Relaxed structures from a DFT study of interstitial C in GeAsSe (Pnna)

They can include metastable forms and reference structures, such as a clean host or a free molecule. Learned potentials proposed many of the starting structures, and made any amorphous part.

A periodic cell (As32CGe32Se32, charge -1, atomic moments summing to 0.6 μB), relaxed in r2SCAN+rVV10:
97
Lattice="10.1717 10.1885 0 10.1717 -10.1885 0 10.1717 0 -11.9088" pbc="T T T"
As 14.868 -5.81 -10.606
Se 20.682 -1.573 -10.602
Se 25.799 -1.614 -10.565
Se 12.376 1.591 -10.56
Se 22.598 1.603 -10.563
Se 27.587 1.564 -10.584
Se 20.697 8.639 -10.586
Se 15.523 -1.369 -10.537
Se 17.42 1.632 -10.504
As 13.072 -4.155 -10.381
As 18.276 -4.193 -10.382
As 19.958 -5.995 -10.344
As 23.295 -4.253 -10.347
As 14.877 4.194 -10.324
As 19.985 4.206 -10.332
As 18.23 5.949 -10.34
Ge 11.429 0.024 -9.069
Ge 21.646 0.014 -9.132
Ge 26.658 0 -9.057
Ge 16.522 0.075 -8.967
Ge 18.806 -7.638 -8.923
Ge 16.511 -5.059 -8.893
Ge 24.371 -2.571 -8.917
Ge 14.165 -2.484 -8.936
Ge 19.31 -2.522 -8.905
Ge 13.758 2.558 -8.874
Ge 18.886 2.573 -8.883
Ge 24.067 2.608 -8.91
Ge 19.307 7.649 -8.924
Ge 21.609 -5.089 -8.741
Ge 16.55 5.091 -8.732
Ge 21.663 5.079 -8.731
As 8.019 -0.879 -7.491
As 23.248 -0.921 -7.5
As 9.739 0.89 -7.487
As 20.001 0.896 -7.495
Se 15.634 -3.486 -7.352
As 13.081 -0.856 -7.443
As 18.245 -0.848 -7.448
As 24.986 0.811 -7.433
As 14.808 0.911 -7.395
Se 17.356 -6.638 -7.328
Se 10.574 -3.482 -7.276
Se 15.634 6.687 -7.253
Se 20.738 -3.479 -7.248
Se 12.329 3.523 -7.235
Se 17.481 3.541 -7.217
Se 22.496 3.456 -7.245
Se 8.092 -3.485 -4.797
Se 14.893 -6.743 -4.672
Se 13.091 -3.567 -4.651
Se 14.779 3.43 -4.699
Se 20.015 3.452 -4.702
Se 18.184 -3.567 -4.631
Se 9.841 3.452 -4.605
Se 13.103 6.679 -4.637
As 5.442 -0.923 -4.513
As 17.382 0.784 -4.459
As 15.636 -0.956 -4.418
As 10.569 -0.921 -4.391
As 20.724 -0.92 -4.376
As 7.254 0.793 -4.432
As 12.302 0.829 -4.371
As 22.467 0.825 -4.391
Ge 8.92 -5.095 -3.283
Ge 13.992 -5.163 -3.167
Ge 6.491 -2.745 -3.183
Ge 14.123 5.123 -3.166
Ge 16.276 2.503 -3.095
Ge 8.936 5.05 -3.129
Ge 11.202 -7.672 -2.983
Ge 11.692 -2.586 -2.987
Ge 16.754 -2.609 -2.985
Ge 6.166 2.491 -3.026
Ge 11.692 7.615 -2.961
Ge 11.239 2.498 -2.908
Ge 8.845 -0.154 -2.772
Ge 3.844 -0.045 -2.835
Ge 13.998 -0.044 -2.798
Ge 19.039 -0.023 -2.804
C 15.804 5.82 -2.294
As 17.186 4.431 -1.82
As 12.302 -5.999 -1.561
As 10.544 -4.262 -1.606
As 15.665 -4.288 -1.562
As 7.242 4.159 -1.557
As 12.42 4.231 -1.524
As 10.624 5.933 -1.537
Se 7.754 -1.805 -1.354
Se 9.718 -8.559 -1.336
Se 2.934 -1.601 -1.31
Se 13.104 -1.642 -1.309
Se 18.134 -1.614 -1.314
Se 4.76 1.546 -1.343
Se 9.769 1.493 -1.299
Se 14.939 1.562 -1.346
As 5.649 -3.772 -0.383

A periodic cell (As16CGe16Se16, charge +2), relaxed in HSE06:
49
Lattice="10.1717 0 0 0 10.1885 0 0 0 11.9088" pbc="T T T"
Se 2.157 1.568 1.342
Se 7.272 1.586 1.342
Se 0.389 8.505 1.349
Se 5.508 8.566 1.303
As 4.737 4.155 1.625
As 9.809 4.211 1.629
As 3.003 5.881 1.574
As 8.044 5.894 1.691
Ge 1.295 10.135 2.803
Ge 6.384 10.155 2.799
Ge 4.09 7.597 2.938
Ge 3.587 2.487 2.994
Ge 8.703 2.497 2.994
Ge 9.151 7.603 3.034
Ge 1.323 5.082 3.2
Ge 6.363 5.019 3.251
As 4.693 0.808 4.388
As 9.79 0.814 4.396
As 2.965 9.241 4.369
As 8.028 9.28 4.411
Se 5.48 6.689 4.636
Se 7.3 3.413 4.684
Se 2.213 3.47 4.656
Se 0.416 6.677 4.676
Se 9.874 3.578 7.228
Se 7.845 6.675 7.158
Se 3.084 6.76 7.155
Se 4.733 3.463 7.302
As 0.512 9.376 7.457
As 7.249 0.909 7.619
As 2.198 0.987 7.554
As 5.495 9.369 7.573
Ge 8.494 4.921 8.504
Ge 3.86 5.15 8.678
Ge 1.698 7.687 8.81
Ge 6.54 7.607 8.898
Ge 6.024 2.489 9.038
Ge 1.022 2.647 8.989
Ge 9.047 0.053 9.067
Ge 3.8 0.039 9.175
C 0.883 6.157 9.759
As 1.986 4.636 10.227
As 7.126 4.189 10.391
As 5.447 5.984 10.368
Se 8.224 8.465 10.507
Se 9.774 1.67 10.621
Se 2.974 8.548 10.584
Se 4.59 1.636 10.697
As 9.509 6.266 10.698

A periodic cell (As16CGe16Se16, charge +1, net moment 1 μB), relaxed in HSE06:
49
Lattice="10.1717 0 0 0 10.1885 0 0 0 11.9088" pbc="T T T"
Se 5.518 8.58 1.202
Se 2.119 1.604 1.324
Se 7.314 1.593 1.305
Se 0.398 8.515 1.279
As 4.72 4.122 1.53
As 8.132 5.837 1.52
As 2.997 5.858 1.518
As 9.879 4.13 1.589
Ge 1.262 10.129 2.746
Ge 6.401 10.15 2.721
Ge 4.116 7.587 2.835
Ge 9.159 7.56 2.932
Ge 3.59 2.495 2.959
Ge 8.73 2.479 2.987
Ge 6.422 4.982 3.069
Ge 1.339 5.06 3.174
As 4.697 0.788 4.31
As 2.965 9.218 4.262
As 8.022 9.222 4.327
As 9.782 0.763 4.379
Se 5.569 6.662 4.474
Se 7.302 3.449 4.614
Se 0.409 6.671 4.614
Se 2.262 3.482 4.652
As 4.789 8.667 6.77
Se 9.814 3.598 7.164
Se 4.796 3.556 7.307
Se 3.115 6.866 7.334
Se 7.799 6.887 7.382
As 0.488 9.405 7.505
As 2.34 0.854 7.596
As 6.892 0.531 7.746
C 5.561 9.345 8.445
Ge 8.861 5.178 8.656
Ge 1.067 2.625 8.826
Ge 3.955 5.136 8.823
Ge 6.122 2.543 9.017
Ge 1.532 7.786 8.997
Ge 8.925 0.006 9.126
Ge 6.58 7.793 9.246
Ge 3.941 10.186 9.357
As 0.397 6.022 10.227
As 2.139 4.303 10.268
As 7.319 4.238 10.354
Se 9.753 1.754 10.47
As 5.547 5.946 10.5
Se 4.667 1.755 10.726
Se 2.927 8.579 10.727
Se 8.214 8.626 10.741

A periodic cell (As16CGe16Se16), relaxed in HSE06:
49
Lattice="10.1717 0 0 0 10.1885 0 0 0 11.9088" pbc="T T T"
Se 5.558 8.572 1.197
Se 2.077 1.639 1.291
Se 7.34 1.586 1.294
Se 0.359 8.527 1.275
As 4.697 4.154 1.493
As 2.971 5.884 1.496
As 8.108 5.865 1.536
As 9.85 4.153 1.591
Ge 1.249 10.15 2.717
Ge 6.407 10.16 2.719
Ge 4.112 7.605 2.813
Ge 3.575 2.514 2.914
Ge 9.136 7.585 2.95
Ge 8.711 2.503 2.995
Ge 6.374 5.015 3.062
Ge 1.324 5.083 3.166
As 2.955 9.242 4.22
As 4.681 0.812 4.275
As 9.777 0.779 4.369
As 8.009 9.245 4.353
Se 5.512 6.67 4.484
Se 2.265 3.498 4.627
Se 7.252 3.466 4.599
Se 0.404 6.693 4.616
As 4.613 8.777 6.857
Se 9.873 3.656 7.136
Se 7.674 6.835 7.324
Se 4.801 3.533 7.379
Se 3.137 6.839 7.406
As 2.595 0.625 7.512
As 0.577 9.361 7.5
As 6.869 0.506 7.781
C 5.561 9.343 8.524
Ge 8.868 5.196 8.609
Ge 1.167 2.568 8.729
Ge 3.957 5.113 8.905
Ge 1.543 7.745 9.026
Ge 8.972 0.008 9.089
Ge 6.139 2.516 9.079
Ge 6.572 7.774 9.221
Ge 3.99 10.162 9.46
As 0.371 6.013 10.241
As 7.369 4.233 10.345
As 2.093 4.288 10.28
Se 9.745 1.797 10.393
As 5.589 5.939 10.536
Se 8.276 8.573 10.667
Se 4.675 1.772 10.803
Se 2.917 8.547 10.78

A periodic cell (As16CGe16Se16, charge -1, net moment 1 μB), relaxed in HSE06:
49
Lattice="10.1717 0 0 0 10.1885 0 0 0 11.9088" pbc="T T T"
Se 2.017 1.692 1.244
Se 0.328 8.572 1.266
Se 5.56 8.589 1.254
Se 7.299 1.594 1.353
As 4.669 4.233 1.445
As 8.083 5.906 1.54
As 2.938 5.955 1.47
As 9.808 4.175 1.608
Ge 1.208 0.027 2.693
Ge 3.58 2.531 2.845
Ge 4.081 7.632 2.842
Ge 6.375 10.177 2.796
Ge 8.677 2.536 3.034
Ge 9.132 7.614 2.958
Ge 1.322 5.1 3.146
Ge 6.335 5.056 3.063
As 2.901 9.29 4.2
As 4.635 0.851 4.332
As 9.78 0.828 4.398
As 8.024 9.278 4.388
Se 5.464 6.683 4.525
Se 2.281 3.512 4.586
Se 7.214 3.515 4.62
Se 0.405 6.7 4.61
As 4.635 9.027 6.685
Se 9.832 3.573 7.265
Se 7.776 6.788 7.276
As 2.731 0.504 7.419
Se 2.975 6.542 7.354
Se 4.79 3.44 7.456
As 0.637 9.307 7.521
As 7.02 0.579 7.764
C 5.664 9.408 8.358
Ge 8.892 5.19 8.675
Ge 1.188 2.494 8.85
Ge 3.844 5.024 8.932
Ge 1.604 7.629 8.962
Ge 6.211 2.506 9.126
Ge 6.565 7.777 9.068
Ge 9.047 10.183 9.125
Ge 4.09 10.121 9.382
As 0.377 6.03 10.312
As 2.038 4.265 10.419
As 7.313 4.313 10.378
As 5.527 6.003 10.446
Se 9.758 1.714 10.538
Se 8.216 8.525 10.608
Se 3.037 8.468 10.676
Se 4.761 1.663 10.824

A periodic cell (As16CGe16Se16, charge -2), relaxed in HSE06:
49
Lattice="10.1717 0 0 0 10.1885 0 0 0 11.9088" pbc="T T T"
Se 5.654 8.421 1.113
As 3.01 5.815 1.307
Se 7.277 1.572 1.379
Se 2.047 1.524 1.458
As 4.748 4.12 1.488
Se 0.414 8.641 1.512
As 9.74 4.167 1.615
As 8.066 5.954 1.58
Ge 3.816 7.787 2.656
Ge 6.365 10.018 2.667
Ge 3.603 2.529 2.935
Ge 1.376 5.094 3.017
Ge 1.27 0.006 3.105
Ge 8.628 2.541 3.073
Ge 6.294 5.144 3.114
Ge 9.146 7.588 3.054
As 4.837 0.899 4.257
Se 5.226 6.766 4.412
As 7.933 9.236 4.403
As 9.62 0.853 4.544
Se 2.241 3.553 4.59
Se 0.467 6.613 4.614
Se 7.239 3.619 4.658
As 2.989 9.561 4.816
As 3.032 1.153 6.596
Se 9.911 3.345 7.205
Se 4.944 3.766 7.331
Se 7.964 6.618 7.349
Se 2.932 6.724 7.446
As 5.087 9.541 7.513
As 7.062 0.86 7.583
As 0.593 9.468 7.726
C 1.944 0.646 8.227
Ge 8.911 4.936 8.706
Ge 1.1 2.341 8.898
Ge 3.882 5.134 8.907
Ge 6.064 2.543 9.015
Ge 6.506 7.687 8.977
Ge 1.458 7.591 9.105
Ge 8.825 10.163 9.138
Ge 3.522 10.184 9.311
As 2.143 4.082 10.326
As 0.373 5.785 10.347
As 7.265 4.152 10.403
Se 9.687 1.674 10.543
As 5.593 5.924 10.481
Se 4.506 1.701 10.627
Se 8.12 8.501 10.611
Se 2.893 8.444 10.803

A periodic cell (As16CGe16Se16, charge +4), relaxed in HSE06:
49
Lattice="10.1717 0 0 0 10.1885 0 0 0 11.9088" pbc="T T T"
C 0.693 3.039 0.319
Se 2.006 1.693 1.05
Se 0.42 8.544 1.138
Se 5.506 8.494 1.157
Se 7.259 1.588 1.272
As 8.171 5.745 1.296
As 4.745 4.219 1.423
As 3.01 5.945 1.469
As 9.897 4.006 1.806
Ge 6.391 10.071 2.65
Ge 9.154 7.531 2.73
Ge 1.136 10.152 2.68
Ge 3.637 2.607 2.867
Ge 4.109 7.627 2.861
Ge 6.442 5.061 3.013
Ge 8.597 2.327 3.057
Ge 1.498 5.121 3.191
As 4.687 0.836 4.172
As 2.902 9.311 4.186
As 7.982 9.085 4.255
As 9.71 0.665 4.415
Se 0.281 6.605 4.505
Se 5.557 6.68 4.495
Se 2.257 3.418 4.588
Se 7.344 3.561 4.601
Se 4.691 3.394 7.182
Se 2.561 6.556 7.204
Se 8.037 6.73 7.307
Se 9.904 3.577 7.418
As 5.562 9.464 7.517
As 2.108 0.91 7.725
As 7.352 0.973 7.666
As 0.393 9.355 7.868
Ge 4.264 5.389 8.188
Ge 8.861 5.152 8.837
Ge 6.625 7.758 8.904
Ge 6.084 2.594 8.989
Ge 1.092 2.676 9.112
Ge 3.877 0.002 9.179
Ge 1.536 7.584 9.165
Ge 8.864 0.028 9.405
As 5.362 6.063 10.212
As 7.085 4.344 10.337
Se 4.704 1.646 10.638
As 0.183 6.059 10.583
Se 3.126 8.489 10.634
Se 7.932 8.554 10.725
Se 9.593 2.1 10.776
As 1.803 4.219 10.972

A periodic cell (As16CGe16Se16, charge +3, net moment 1 μB), relaxed in HSE06:
49
Lattice="10.1717 0 0 0 10.1885 0 0 0 11.9088" pbc="T T T"
C 0.928 3.368 0.591
Se 2.055 1.881 1.14
Se 0.406 8.694 1.147
Se 5.521 8.662 1.149
Se 7.264 1.735 1.327
As 8.232 5.862 1.34
As 4.76 4.304 1.479
As 3.018 6.024 1.514
As 9.969 4.193 1.946
Ge 6.385 0.028 2.684
Ge 1.15 0.093 2.702
Ge 9.181 7.672 2.765
Ge 4.132 7.751 2.831
Ge 3.663 2.716 2.954
Ge 6.478 5.178 3.03
Ge 8.625 2.461 3.098
Ge 1.537 5.302 3.32
As 4.694 0.924 4.245
As 2.915 9.402 4.19
As 7.976 9.208 4.275
As 9.718 0.771 4.437
Se 5.575 6.813 4.481
Se 7.38 3.707 4.643
Se 0.332 6.839 4.58
Se 2.294 3.558 4.675
Se 4.711 3.279 7.194
Se 2.579 6.414 7.232
Se 7.974 6.579 7.241
Se 9.928 3.497 7.449
As 5.442 9.29 7.435
As 7.235 0.803 7.453
As 0.444 9.205 7.63
As 2.073 0.86 7.721
Ge 4.211 5.203 8.277
Ge 8.843 5.067 8.813
Ge 6.538 7.598 8.819
Ge 6.146 2.417 8.949
Ge 1.483 7.52 9.103
Ge 3.834 10.092 9.132
Ge 8.822 10.063 9.094
Ge 0.907 2.433 9.233
As 5.391 5.904 10.233
As 7.13 4.177 10.327
As 0.127 6.041 10.55
Se 7.874 8.481 10.541
Se 4.766 1.476 10.607
Se 3.091 8.384 10.578
Se 9.527 1.438 10.687
As 1.724 4.183 10.899

A periodic cell (As16CGe16Se16, charge +4), relaxed in DD-RSH-CAM:
49
Lattice="10.1717 0 0 0 10.1885 0 0 0 11.9088" pbc="T T T"
C 0.699 3.046 0.338
Se 2.016 1.697 1.065
Se 0.414 8.555 1.137
Se 5.508 8.5 1.155
Se 7.271 1.586 1.276
As 8.178 5.748 1.299
As 4.754 4.21 1.416
As 3.022 5.943 1.471
As 9.894 4.011 1.821
Ge 9.161 7.535 2.735
Ge 6.391 10.075 2.651
Ge 1.141 10.151 2.688
Ge 3.639 2.616 2.874
Ge 4.113 7.636 2.865
Ge 6.441 5.067 3.014
Ge 8.597 2.325 3.068
Ge 1.503 5.129 3.199
As 4.688 0.84 4.18
As 2.905 9.312 4.205
As 7.98 9.085 4.257
As 9.715 0.66 4.425
Se 0.28 6.606 4.516
Se 5.563 6.688 4.498
Se 2.26 3.429 4.598
Se 7.343 3.571 4.602
Se 4.686 3.396 7.171
Se 2.557 6.562 7.201
Se 8.028 6.72 7.298
Se 9.899 3.577 7.415
As 5.559 9.462 7.506
As 2.106 0.907 7.715
As 7.346 0.975 7.656
As 0.389 9.35 7.844
Ge 4.261 5.388 8.182
Ge 8.851 5.146 8.834
Ge 6.621 7.754 8.894
Ge 6.072 2.592 8.98
Ge 1.093 2.677 9.107
Ge 1.523 7.584 9.158
Ge 3.874 10.186 9.171
Ge 8.865 0.032 9.392
As 5.368 6.055 10.214
As 7.087 4.327 10.346
Se 4.704 1.632 10.634
As 0.173 6.054 10.587
Se 3.119 8.486 10.621
Se 7.931 8.553 10.71
Se 9.606 2.086 10.77
As 1.798 4.216 10.981

A periodic cell (As16CGe16Se16, charge +3, net moment 1 μB), relaxed in DD-RSH-CAM:
49
Lattice="10.1717 0 0 0 10.1885 0 0 0 11.9088" pbc="T T T"
C 0.925 3.367 0.587
Se 2.054 1.884 1.142
Se 0.406 8.695 1.145
Se 5.522 8.661 1.147
Se 7.263 1.737 1.329
As 8.235 5.86 1.334
As 4.761 4.301 1.475
As 3.016 6.023 1.509
As 9.97 4.191 1.944
Ge 6.384 0.027 2.685
Ge 1.148 0.095 2.703
Ge 4.134 7.749 2.831
Ge 9.183 7.673 2.765
Ge 3.661 2.716 2.957
Ge 6.479 5.177 3.032
Ge 8.624 2.461 3.103
Ge 1.537 5.301 3.323
As 2.914 9.4 4.197
As 4.695 0.925 4.255
As 7.974 9.205 4.283
As 9.718 0.77 4.448
Se 5.576 6.813 4.485
Se 7.381 3.709 4.649
Se 0.333 6.841 4.583
Se 2.294 3.559 4.682
Se 4.707 3.274 7.192
Se 2.582 6.417 7.225
Se 7.972 6.579 7.236
As 7.235 0.805 7.448
Se 9.926 3.498 7.445
As 5.44 9.289 7.423
As 0.445 9.204 7.619
As 2.074 0.862 7.713
Ge 4.208 5.201 8.277
Ge 8.842 5.067 8.811
Ge 6.536 7.597 8.816
Ge 6.143 2.418 8.95
Ge 1.487 7.521 9.098
Ge 3.836 10.093 9.131
Ge 8.824 10.061 9.092
Ge 0.908 2.436 9.231
As 5.386 5.903 10.24
As 7.129 4.178 10.333
Se 7.874 8.481 10.541
Se 4.765 1.476 10.61
As 0.13 6.042 10.55
Se 3.093 8.384 10.578
Se 9.528 1.438 10.686
As 1.73 4.186 10.902

A periodic cell (As16CGe16Se16, charge +2), relaxed in DD-RSH-CAM:
49
Lattice="10.1717 0 0 0 10.1885 0 0 0 11.9088" pbc="T T T"
Se 2.15 1.571 1.343
Se 7.264 1.58 1.342
Se 0.387 8.503 1.347
Se 5.511 8.56 1.294
As 4.737 4.153 1.615
As 9.8 4.223 1.641
As 3.008 5.888 1.56
As 8.028 5.905 1.672
Ge 1.294 10.131 2.804
Ge 6.369 10.154 2.8
Ge 4.091 7.602 2.935
Ge 3.588 2.485 2.995
Ge 8.701 2.487 2.994
Ge 9.152 7.595 3.033
Ge 6.363 5.018 3.248
Ge 1.337 5.082 3.201
As 4.691 0.814 4.408
As 9.8 0.818 4.412
As 2.965 9.242 4.379
As 8.031 9.286 4.402
Se 5.482 6.691 4.634
Se 7.31 3.42 4.686
Se 2.22 3.469 4.663
Se 0.417 6.669 4.677
Se 9.877 3.581 7.231
Se 3.074 6.743 7.152
Se 7.848 6.675 7.159
Se 4.733 3.46 7.296
As 2.199 0.989 7.536
As 0.509 9.376 7.455
As 7.247 0.909 7.616
As 5.491 9.367 7.555
Ge 8.503 4.928 8.514
Ge 3.863 5.144 8.681
Ge 1.698 7.683 8.807
Ge 6.544 7.615 8.897
Ge 6.022 2.494 9.038
Ge 1.023 2.643 8.989
Ge 9.042 0.05 9.071
Ge 3.799 0.043 9.167
C 0.893 6.151 9.767
As 1.989 4.627 10.24
As 7.123 4.192 10.397
As 5.447 5.993 10.373
Se 8.223 8.463 10.514
Se 9.773 1.671 10.623
Se 2.975 8.549 10.58
Se 4.58 1.644 10.693
As 9.515 6.262 10.704

A periodic cell (As16CGe16Se16, charge +1, net moment 1 μB), relaxed in DD-RSH-CAM:
49
Lattice="10.1717 0 0 0 10.1885 0 0 0 11.9088" pbc="T T T"
Se 5.519 8.581 1.199
Se 2.115 1.605 1.324
Se 7.311 1.593 1.303
Se 0.398 8.514 1.277
As 4.721 4.118 1.524
As 8.132 5.837 1.512
As 2.998 5.857 1.511
As 9.88 4.128 1.583
Ge 1.261 10.128 2.746
Ge 6.4 10.15 2.722
Ge 4.119 7.586 2.833
Ge 9.16 7.558 2.931
Ge 3.588 2.494 2.96
Ge 8.728 2.478 2.987
Ge 6.423 4.981 3.067
Ge 1.34 5.06 3.174
As 4.697 0.789 4.319
As 2.965 9.215 4.268
As 8.021 9.22 4.333
As 9.782 0.764 4.388
Se 5.572 6.663 4.474
Se 7.302 3.449 4.616
Se 0.411 6.671 4.615
Se 2.262 3.482 4.655
As 4.789 8.666 6.767
Se 9.813 3.599 7.162
Se 4.798 3.558 7.305
Se 3.116 6.867 7.332
Se 7.797 6.888 7.38
As 0.487 9.403 7.496
As 2.343 0.852 7.591
As 6.89 0.529 7.743
C 5.56 9.345 8.444
Ge 8.86 5.179 8.657
Ge 1.066 2.625 8.825
Ge 3.957 5.138 8.822
Ge 6.121 2.544 9.018
Ge 1.533 7.788 8.997
Ge 8.926 0.006 9.125
Ge 6.58 7.795 9.247
Ge 3.944 10.185 9.358
As 0.395 6.025 10.233
As 2.139 4.303 10.273
As 7.32 4.237 10.362
Se 9.752 1.755 10.47
As 5.547 5.947 10.507
Se 4.663 1.756 10.727
Se 2.929 8.578 10.729
Se 8.214 8.627 10.743

A periodic cell (As16CGe16Se16), relaxed in DD-RSH-CAM:
49
Lattice="10.1717 0 0 0 10.1885 0 0 0 11.9088" pbc="T T T"
Se 5.559 8.572 1.195
Se 2.075 1.64 1.291
Se 7.338 1.587 1.293
Se 0.361 8.527 1.273
As 4.699 4.15 1.486
As 2.972 5.883 1.49
As 8.108 5.864 1.529
As 9.851 4.15 1.583
Ge 1.249 10.15 2.717
Ge 6.407 10.16 2.719
Ge 4.114 7.604 2.812
Ge 3.573 2.515 2.916
Ge 9.138 7.584 2.949
Ge 8.71 2.502 2.995
Ge 6.374 5.014 3.061
Ge 1.324 5.082 3.166
As 2.954 9.239 4.227
As 4.681 0.812 4.282
As 9.779 0.778 4.377
As 8.008 9.242 4.36
Se 5.516 6.671 4.485
Se 2.265 3.499 4.631
Se 7.253 3.466 4.601
Se 0.405 6.693 4.618
As 4.612 8.775 6.856
Se 9.872 3.657 7.133
Se 7.672 6.835 7.322
Se 4.802 3.535 7.377
Se 3.137 6.84 7.404
As 2.593 0.63 7.508
As 0.575 9.364 7.493
As 6.866 0.503 7.778
C 5.559 9.341 8.523
Ge 8.867 5.197 8.609
Ge 1.164 2.57 8.728
Ge 3.959 5.114 8.903
Ge 1.544 7.748 9.025
Ge 8.972 0.007 9.089
Ge 6.138 2.517 9.079
Ge 6.572 7.776 9.22
Ge 3.991 10.162 9.458
As 0.37 6.014 10.245
As 2.094 4.287 10.284
Se 9.744 1.798 10.393
As 7.37 4.232 10.352
As 5.589 5.941 10.542
Se 8.275 8.573 10.669
Se 4.673 1.77 10.804
Se 2.919 8.548 10.781

A periodic cell (As16CGe16Se16, charge -1, net moment 1 μB), relaxed in DD-RSH-CAM:
49
Lattice="10.1717 0 0 0 10.1885 0 0 0 11.9088" pbc="T T T"
Se 2.014 1.694 1.244
Se 0.33 8.57 1.265
Se 5.563 8.59 1.252
Se 7.296 1.595 1.354
As 4.669 4.231 1.438
As 8.083 5.906 1.532
As 2.939 5.956 1.463
As 9.81 4.173 1.603
Ge 1.207 0.028 2.693
Ge 3.58 2.53 2.845
Ge 4.084 7.631 2.842
Ge 6.374 10.177 2.799
Ge 8.675 2.535 3.035
Ge 9.133 7.612 2.958
Ge 1.324 5.1 3.145
Ge 6.336 5.055 3.062
As 2.9 9.288 4.205
As 4.635 0.851 4.342
As 9.782 0.83 4.408
As 8.025 9.276 4.395
Se 5.468 6.683 4.526
Se 2.282 3.512 4.588
Se 7.214 3.516 4.622
Se 0.407 6.699 4.612
As 4.633 9.026 6.682
Se 9.829 3.572 7.261
Se 7.774 6.786 7.273
As 2.727 0.512 7.417
Se 2.975 6.541 7.351
Se 4.793 3.442 7.454
As 0.634 9.31 7.513
As 7.017 0.578 7.761
C 5.662 9.407 8.355
Ge 8.891 5.189 8.675
Ge 1.185 2.495 8.849
Ge 3.846 5.025 8.93
Ge 1.606 7.631 8.96
Ge 6.211 2.507 9.127
Ge 6.565 7.778 9.066
Ge 9.045 10.183 9.125
Ge 4.091 10.122 9.38
As 0.377 6.032 10.316
As 2.039 4.263 10.423
As 7.315 4.312 10.386
Se 9.758 1.714 10.539
As 5.527 6.005 10.452
Se 8.216 8.524 10.608
Se 3.04 8.469 10.675
Se 4.76 1.661 10.825

A periodic cell (As16CGe16Se16, charge -2), relaxed in DD-RSH-CAM:
49
Lattice="10.1717 0 0 0 10.1885 0 0 0 11.9088" pbc="T T T"
Se 5.655 8.422 1.111
As 3.01 5.82 1.3
Se 7.276 1.573 1.379
Se 2.042 1.524 1.456
As 4.748 4.119 1.484
Se 0.413 8.639 1.508
As 9.741 4.164 1.611
As 8.065 5.954 1.573
Ge 3.818 7.79 2.657
Ge 6.367 10.018 2.667
Ge 3.599 2.528 2.934
Ge 1.377 5.094 3.017
Ge 1.271 0.001 3.103
Ge 8.627 2.54 3.076
Ge 6.294 5.145 3.114
Ge 9.148 7.587 3.054
As 4.837 0.899 4.26
Se 5.228 6.77 4.414
As 7.934 9.233 4.409
As 9.623 0.852 4.552
Se 2.241 3.554 4.592
Se 0.468 6.612 4.615
Se 7.239 3.621 4.66
As 2.99 9.557 4.817
As 3.031 1.156 6.597
Se 9.912 3.346 7.202
Se 4.948 3.77 7.329
Se 7.967 6.621 7.346
Se 2.928 6.722 7.444
As 5.089 9.533 7.512
As 7.061 0.857 7.577
As 0.595 9.47 7.726
C 1.946 0.648 8.226
Ge 8.91 4.935 8.706
Ge 1.1 2.341 8.896
Ge 3.88 5.133 8.906
Ge 6.064 2.543 9.014
Ge 6.509 7.686 8.977
Ge 1.458 7.59 9.106
Ge 8.823 10.165 9.139
Ge 3.521 10.183 9.31
As 2.143 4.081 10.332
As 7.265 4.151 10.41
As 0.372 5.784 10.353
Se 9.686 1.678 10.542
As 5.591 5.925 10.486
Se 4.504 1.7 10.627
Se 8.119 8.502 10.612
Se 2.894 8.445 10.804
